Relaxed structures: LiTaO3

In LiTaO3, one Ta atom in 8 was replaced by Ti, Nb or W. All runs used one cell of 40 atoms, in which the atoms and the lattice relaxed.

Ti substituting for Ta in LiTaO3 (R3c), 1 in 8, spin-polarized, relaxed in PBEsol (VASP):
{"group": "R3", "cell": {"a": 10.268, "c": 13.768}, "sites": [["Li", "3a", 0, 0, 0.2824], ["Li", "3a", 0, 0, 0.7908], ["Li", "9b", 0.0035, 0.5026, 0.7795], ["Li", "9b", 0.1702, 0.8298, 0.6153], ["O", "9b", 0.0037, 0.314, 0.7368], ["O", "9b", 0.005, 0.1897, 0.2365], ["O", "9b", 0.0061, 0.8143, 0.7353], ["O", "9b", 0.0071, 0.6915, 0.2347], ["O", "9b", 0.018, 0.8567, 0.4024], ["O", "9b", 0.0218, 0.1616, 0.9027], ["O", "9b", 0.1703, 0.1438, 0.0683], ["O", "9b", 0.1714, 0.0218, 0.5697], ["Ta", "3a", 0, 0, 0.4991], ["Ta", "9b", 0, 0.5004, 0.9979], ["Ta", "9b", 0.0002, 0.4998, 0.4985], ["Ti", "3a", 0, 0, 0.0004]]}

Nb substituting for Ta in LiTaO3 (R3c), 1 in 8, relaxed in PBEsol (VASP):
{"group": "R3", "cell": {"a": 10.285, "c": 13.784}, "sites": [["Li", "3a", 0, 0, 0.2819], ["Li", "3a", 0, 0, 0.7845], ["Li", "9b", 0.1667, 0.3337, 0.1158], ["Li", "9b", 0.1668, 0.8329, 0.6157], ["Nb", "3a", 0, 0, 0.0018], ["O", "9b", 0.0052, 0.6907, 0.2355], ["O", "9b", 0.0053, 0.1906, 0.2354], ["O", "9b", 0.0053, 0.8144, 0.7355], ["O", "9b", 0.0057, 0.3149, 0.7353], ["O", "9b", 0.0179, 0.1609, 0.9021], ["O", "9b", 0.0188, 0.8574, 0.4022], ["O", "9b", 0.1714, 0.148, 0.0688], ["O", "9b", 0.1721, 0.0239, 0.5688], ["Ta", "3a", 0, 0, 0.4986], ["Ta", "9b", 0.0001, 0.5, 0.9985], ["Ta", "9b", 0.002, 0.5003, 0.4993]]}

W substituting for Ta in LiTaO3 (R3c), 1 in 8, spin-polarized, relaxed in PBEsol (VASP):
{"group": "R3", "cell": {"a": 10.295, "c": 13.752}, "sites": [["Li", "3a", 0, 0, 0.2813], ["Li", "3a", 0, 0, 0.7756], ["Li", "9b", 0.0006, 0.499, 0.2799], ["Li", "9b", 0.1644, 0.3336, 0.115], ["O", "9b", 0.0033, 0.3111, 0.7378], ["O", "9b", 0.0051, 0.192, 0.2368], ["O", "9b", 0.0056, 0.8147, 0.7362], ["O", "9b", 0.0062, 0.6895, 0.2358], ["O", "9b", 0.017, 0.8563, 0.4024], ["O", "9b", 0.0244, 0.1631, 0.9071], ["O", "9b", 0.1668, 0.1419, 0.0711], ["O", "9b", 0.1715, 0.0233, 0.5695], ["Ta", "3a", 0, 0, 0.499], ["Ta", "9b", 0.002, 0.5022, 0.9976], ["Ta", "9b", 0.1661, 0.8308, 0.8294], ["W", "3a", 0, 0, 0.9938]]}
